Relaxed structures: Cd6STe5

In Cd6STe5, one Te atom in 20 (site 1 of 3) was replaced by As, Se or Sb. All runs used one cell of 48 atoms, in which the atoms and the lattice relaxed.

As substituting for Te (site 1 of 3) in Cd6STe5 (C222), 1 in 20, relaxed in r2SCAN:
48
Lattice="3.2166 -9.6016 6.4268 3.2166 9.6016 6.4268 -12.8611 0 -0.0026" pbc="T T T"
S -6.446 -0.01 0.006
Cd -11.244 -1.589 1.335
Cd -4.931 -1.475 1.495
Cd -7.944 1.461 1.509
Cd -1.498 1.455 1.472
Te -6.457 -3.128 3.195
Te 0.027 -3.09 3.184
Te -9.665 -0.036 3.194
Te -3.215 0.004 3.215
Te -6.463 3.135 3.244
Te -0.005 3.101 3.22
Cd 1.608 -4.811 4.747
Cd -4.832 -4.805 4.756
Cd -1.63 4.793 4.776
Cd -7.936 -1.465 4.934
Cd -1.505 -1.483 4.93
Cd -4.915 1.498 4.941
Cd 1.528 1.462 4.936
Cd -7.891 4.956 4.909
Te -6.429 -6.448 6.425
Te 0.001 -6.442 6.426
Te -3.214 -3.172 6.422
Te 3.216 -3.172 6.43
S -6.429 0.007 6.425
S 0.001 -0.003 6.426
Te -9.618 3.186 6.385
Te 0.001 6.436 6.426
As -6.429 6.47 6.425
S -9.629 9.592 6.417
Te -3.24 3.186 6.465
Cd -4.922 -1.465 7.916
Cd 1.507 -1.483 7.922
Cd -7.943 1.498 7.909
Cd -1.525 1.462 7.916
Cd -4.967 4.956 7.941
Cd -8.026 -4.805 8.094
Cd -1.605 -4.811 8.106
Cd 1.633 4.793 8.077
Te 3.218 0.004 9.638
Te -6.396 3.135 9.605
Te 0.007 3.101 9.632
Te -6.401 -3.128 9.655
Te -0.024 -3.09 9.669
Te -3.193 -0.036 9.655
Cd -4.914 1.461 11.34
Cd 4.934 -1.475 11.357
Cd 1.501 1.455 11.38
Cd -1.614 -1.589 11.514

As substituting for Te (site 1 of 3) in Cd6STe5 (C222), 1 in 20, relaxed in PBEsol:
48
Lattice="3.184 -9.5006 6.3635 3.184 9.5006 6.3635 -12.7266 0 -0.0047" pbc="T T T"
Cd -11.131 -1.569 1.324
Cd -4.879 -1.459 1.48
Cd -7.862 1.443 1.493
Cd -1.484 1.441 1.456
Te -6.387 -3.096 3.164
Te 0.026 -3.055 3.152
Te -9.566 -0.038 3.161
Te -3.181 0.004 3.183
Te -6.398 3.1 3.211
Te -0.004 3.067 3.188
Cd -4.778 -4.754 4.71
Cd 1.592 -4.761 4.696
Cd -1.612 4.743 4.726
Cd -1.49 -1.468 4.884
Cd -7.851 -1.448 4.884
Cd 1.514 1.448 4.89
Cd -4.862 1.486 4.892
Cd -7.812 4.903 4.85
Te -9.516 3.158 6.317
Te -6.361 -6.381 6.36
Te 0.002 -6.37 6.362
Te -3.179 -3.142 6.362
Te 3.184 -3.142 6.363
S -6.361 0.009 6.36
S 0.002 -0.003 6.362
Te -3.206 3.158 6.403
As -6.361 6.399 6.36
Te 0.002 6.366 6.362
S -9.528 9.489 6.353
S -3.194 9.489 6.367
Cd 1.495 -1.468 7.841
Cd -4.871 -1.448 7.836
Cd -1.509 1.448 7.835
Cd -7.86 1.486 7.828
Cd -4.91 4.903 7.87
Cd -7.944 -4.754 8.01
Cd -1.587 -4.761 8.028
Cd 1.617 4.743 7.999
Te 3.186 0.004 9.542
Te -6.324 3.1 9.509
Te 0.009 3.067 9.536
Te -6.335 -3.096 9.556
Te -0.022 -3.055 9.572
Te -3.156 -0.038 9.559
Cd 4.883 -1.459 11.245
Cd -4.86 1.443 11.227
Cd 1.489 1.441 11.268
Cd -1.591 -1.569 11.396

Se substituting for Te (site 1 of 3) in Cd6STe5 (C222), 1 in 20, relaxed in r2SCAN:
48
Lattice="3.2146 -9.6236 6.4261 3.2146 9.6236 6.4261 -12.859 0 0.0003" pbc="T T T"
S -6.471 -0.021 0.015
Cd -11.267 -1.544 1.412
Cd -4.921 -1.478 1.487
Cd -7.947 1.497 1.508
Cd -1.483 1.451 1.471
Te -6.471 -3.112 3.186
Te 0.034 -3.112 3.181
Te -9.647 -0.025 3.194
Te -3.209 -0.001 3.205
Te -6.434 3.142 3.243
Te 0 3.108 3.214
Cd -4.842 -4.804 4.737
Cd 1.605 -4.819 4.775
Cd -1.617 4.801 4.77
Cd -1.488 -1.475 4.918
Cd -4.912 1.475 4.937
Cd 1.531 1.476 4.932
Cd -7.945 4.901 4.854
Cd -7.954 -1.481 4.954
Te 0 -6.476 6.426
Te -6.43 -6.439 6.426
Te -3.205 -3.176 6.397
S -6.43 -0.004 6.426
S 0 0.012 6.426
Te -9.614 3.191 6.41
Te -3.245 3.191 6.443
Te 0 6.447 6.426
Se -6.43 6.47 6.426
S -9.603 9.603 6.412
Te 3.205 -3.176 6.455
Cd -4.906 -1.481 7.899
Cd 1.488 -1.475 7.934
Cd -7.948 1.475 7.915
Cd -1.531 1.476 7.92
Cd -4.914 4.901 7.999
Cd -8.017 -4.804 8.115
Cd -1.605 -4.819 8.078
Cd 1.617 4.801 8.083
Te 3.209 -0.001 9.647
Te -6.426 3.142 9.61
Te 0 3.108 9.638
Te -6.388 -3.112 9.666
Te -0.035 -3.112 9.672
Te -3.212 -0.025 9.659
Cd -4.913 1.497 11.345
Cd -1.592 -1.544 11.441
Cd 4.921 -1.478 11.366
Cd 1.483 1.451 11.381

Se substituting for Te (site 1 of 3) in Cd6STe5 (C222), 1 in 20, relaxed in PBEsol:
48
Lattice="3.1807 -9.5271 6.3626 3.1807 9.5271 6.3626 -12.7228 0 -0.0001" pbc="T T T"
S -6.402 -0.021 0.015
Cd -11.149 -1.528 1.398
Cd -4.868 -1.463 1.472
Cd -1.468 1.437 1.454
Cd -7.863 1.482 1.492
Te -6.402 -3.08 3.156
Te 0.033 -3.08 3.151
Te -9.545 -0.025 3.164
Te -3.175 0 3.173
Te -6.366 3.109 3.21
Te 0 3.075 3.181
Cd -4.791 -4.756 4.689
Cd 1.588 -4.771 4.725
Cd -1.599 4.753 4.72
Cd -7.862 4.852 4.803
Cd -7.869 -1.466 4.907
Cd -1.473 -1.46 4.872
Cd -4.859 1.461 4.889
Cd 1.515 1.462 4.885
Te -3.171 -3.148 6.334
Te -9.513 3.162 6.346
Te -6.361 -6.373 6.362
Te 0 -6.409 6.363
Te 3.171 -3.148 6.391
S -6.361 -0.003 6.362
S 0 0.012 6.363
Te -3.21 3.162 6.379
Se -6.361 6.404 6.362
Te 0 6.379 6.363
Cd -4.853 -1.466 7.818
Cd -7.864 1.461 7.836
Cd -1.515 1.462 7.84
Cd 1.473 -1.46 7.853
Cd -4.861 4.852 7.922
Cd -7.932 -4.756 8.036
Cd -1.587 -4.771 8
Cd 1.599 4.753 8.005
Te -6.357 3.109 9.515
Te 0 3.075 9.544
Te -6.321 -3.08 9.569
Te -0.033 -3.08 9.574
Te -3.178 -0.025 9.561
Te 3.175 0 9.552
Cd -4.86 1.482 11.233
Cd -1.574 -1.528 11.327
Cd 4.869 -1.463 11.253
Cd 1.468 1.437 11.271
S -6.321 -0.021 12.71

Sb substituting for Te (site 1 of 3) in Cd6STe5 (C222), 1 in 20, spin-polarized, relaxed in r2SCAN:
48
Lattice="3.2443 -9.6811 6.4014 3.2443 9.6811 6.4014 -12.9385 0 -0.0194" pbc="T T T"
S -6.409 0.068 0.04
Cd -11.45 -1.429 1.309
Cd -4.931 -1.492 1.487
Cd -7.991 1.508 1.508
Cd -1.555 1.531 1.469
Te 0.04 -3.117 3.137
Te -6.479 -3.153 3.17
Te -9.714 -0.042 3.154
Te -3.219 -0.001 3.191
Te 0.012 3.124 3.196
Te -6.483 3.158 3.238
Cd -4.858 -4.844 4.732
Cd 1.649 -4.815 4.713
Cd -1.607 4.834 4.736
Cd -7.985 -1.492 4.899
Cd -1.506 -1.512 4.889
Cd 1.508 1.43 4.899
Cd -4.941 1.477 4.908
Cd -8.111 4.835 4.857
Te -6.46 -6.5 6.387
Te 0.01 -6.42 6.397
Te -3.23 -3.195 6.38
Te 3.249 -3.195 6.413
S 0.01 -0.053 6.397
S -6.46 -0.016 6.387
Te -3.173 3.127 6.384
Te 3.193 3.127 6.409
Sb -6.46 6.507 6.387
Te 0.01 6.48 6.397
Cd -4.934 -1.492 7.874
Cd 1.526 -1.512 7.904
Cd -1.488 1.43 7.894
Cd -7.978 1.477 7.866
Cd -4.809 4.835 7.917
Cd -8.061 -4.844 8.042
Cd -1.629 -4.815 8.08
Cd 1.626 4.834 8.057
Te -6.436 3.158 9.536
Te -6.44 -3.153 9.604
Te -3.205 -0.042 9.62
Te 3.239 -0.001 9.602
Te 0.008 3.124 9.597
Te -0.021 -3.117 9.656
Cd 4.95 -1.492 11.306
Cd -4.928 1.508 11.265
Cd 1.574 1.531 11.324
Cd -1.47 -1.429 11.465
S 6.428 0.068 12.753

Sb substituting for Te (site 1 of 3) in Cd6STe5 (C222), 1 in 20, spin-polarized, relaxed in PBEsol (doubtful):
48
Lattice="3.1948 -9.5391 6.3685 3.1948 9.5391 6.3685 -12.776 0 -0.0015" pbc="T T T"
Cd -11.275 -1.489 1.385
Cd -4.883 -1.461 1.478
Cd -7.89 1.443 1.48
Cd -1.526 1.483 1.471
Te -6.378 -3.098 3.185
Te -0.002 -3.072 3.175
Te -9.596 -0.022 3.173
Te -3.195 0.005 3.192
Te -6.414 3.091 3.198
Te 0.001 3.08 3.19
Cd -4.787 -4.78 4.731
Cd 1.605 -4.766 4.692
Cd -1.604 4.766 4.724
Cd -7.957 4.817 4.783
Cd -7.877 -1.454 4.883
Cd -1.519 -1.479 4.903
Cd 1.498 1.436 4.894
Cd -4.886 1.481 4.9
Te -9.569 -3.152 6.348
S -3.158 -9.513 6.372
S 3.16 -9.513 6.364
Te -6.387 -6.411 6.367
Te 0.001 -6.358 6.368
Te -3.206 -3.152 6.386
S -6.387 0.007 6.367
S 0.001 -0.025 6.368
Te -3.181 3.136 6.386
Te 3.183 3.136 6.351
Sb -6.387 6.412 6.367
Te 0.001 6.391 6.368
Cd 1.521 -1.479 7.833
Cd -1.497 1.436 7.842
Cd -7.889 1.481 7.835
Cd -4.898 -1.454 7.852
Cd -7.987 -4.78 8.003
Cd -1.604 -4.766 8.044
Cd -4.817 4.817 7.952
Cd 1.606 4.766 8.012
Te -6.397 -3.098 9.55
Te 3.196 0.005 9.544
Te -6.36 3.091 9.536
Te 0 3.08 9.547
Te 0.004 -3.072 9.561
Te -3.179 -0.022 9.562
Cd 4.884 -1.461 11.258
Cd -4.884 1.443 11.255
Cd 1.527 1.483 11.265
Cd -1.499 -1.489 11.35
